Computed properties of CoNi2Ga6 (P-3m1)

The starting structure is a calculated one from the Alexandria database (agm005751160).

Structure relaxed by r2SCAN in our DFT code. Also run on that structure: the hybrid HSE06 (our DFT code). Relaxed separately: PBEsol (our DFT code) and the machine-learned potential MACE-MPA-0.

Computing times, on virtual CPUs of a shared AMD EPYC server
Method | k-points | One run
r2SCAN (our DFT code) | 9×9×3 | 54 s on 1 CPU
r2SCAN (VASP) | 9×9×3 | not given
PBEsol (our DFT code) | 9×9×3 | 28 s on 1 CPU
r2SCAN (our DFT code, second run) | 9×9×3 | 32 s on 1 CPU
HSE06 (our DFT code) | 9×9×3 | 49 s on 6 CPUs
MACE-MPA-0 | n/a | under 1 s on 1 CPU
One run is the wall time to compute the 9-atom cell from scratch, at fixed geometry with those k-points, plus any analysis of its bands, orbitals and charges, which differs between methods.

The properties listed below are for a state with no moment on Co or Ni. HSE06 tends to make a metal's bands too wide and its moments too large, so a GGA is often nearer to measurement. The density of states is a broadened average over interpolated bands, and can be 20% or more from the value at the Fermi level itself.

Property | Method and value
Formation energy (eV/atom) | r2SCAN gives −0.237, PBEsol gives −0.288, MACE-MPA-0 gives −0.267
Volume per atom (Å³) | r2SCAN gives 14.79, PBEsol gives 14.67, MACE-MPA-0 gives 15.41
Bulk modulus (GPa) | PBEsol gives 124, MACE-MPA-0 gives 97
Density of states at E_F (states/eV per atom) | r2SCAN gives 0.49, HSE06 gives 0.38, PBEsol gives 0.50
Highest phonon at Γ (cm⁻¹) | PBEsol gives 240, MACE-MPA-0 gives 209

It has no band gap in r2SCAN. It has none in HSE06 either.

At 0 K, PBEsol finds no imaginary vibration at the zone centre.

The crystal is trigonal (P-3m1). Its primitive cell in extended XYZ format, in Å:
9
Lattice="3.9981 0 0 -1.999 3.4624 0 0 0 9.6142" pbc="T T T"
Co 0 0 0
Ni 0 2.308 3.202
Ni 1.999 1.154 6.412
Ga 0 0 2.41
Ga 0 0 7.204
Ga 0 2.308 0.753
Ga 1.999 1.154 8.861
Ga 0 2.308 5.632
Ga 1.999 1.154 3.982